Crystal record: ScZrCo2In (Cmmm)

The starting structure is that of Zr2Ni2In (P4/mbm), with half of the Zr replaced by Sc and Ni replaced by Co in one ordered arrangement.

LDA: plane-wave DFT (VASP), gave the structure
PET-OMat-S: machine-learned potential, relaxed for itself

Computing times, on virtual CPUs of a shared server
Method | k-points | One run
LDA (VASP) | 5×5×9 | not given
r2SCAN (GPAW) | 5×5×9 | 8.9 min on 8 CPUs
PET-OMat-S | n/a | under 1 s on 1 CPU
One run is the wall time to compute the 10-atom cell from scratch, at fixed geometry with those k-points, plus any analysis of its bands, orbitals and charges, which differs between methods.

The density of states is a broadened average over interpolated bands, and can be 20% or more from the value at the Fermi level itself. The properties listed below are for a state with no moment on Co.

data_ScZrCo2In
_symmetry_space_group_name_H-M 'Cmmm'
_symmetry_Int_Tables_number 65
_cell_length_a 9.663
_cell_length_b 9.947
_cell_length_c 3.296
_cell_angle_alpha 90
_cell_angle_beta 90
_cell_angle_gamma 90
loop_
_atom_site_label
_atom_site_fract_x
_atom_site_fract_y
_atom_site_fract_z
Sc1 0 0.1736 0.5
Co1 0.1207 0 0
Co2 0 0.3766 0
Zr1 0.3267 0 0.5
In1 0.25 0.25 0

Method | Formation energy (eV/atom) | Volume per atom (Å³) | Bulk modulus (GPa) | Density of states at E_F (states/eV per atom)
LDA | −0.417 | 15.84 | n/a | 0.98
PET-OMat-S | −0.338 | 17.07 | 112 | n/a

It has no band gap in LDA, and the states at the Fermi level are mainly Co d.

At 0 K, PET-OMat-S finds no imaginary vibration in a supercell of 40 atoms.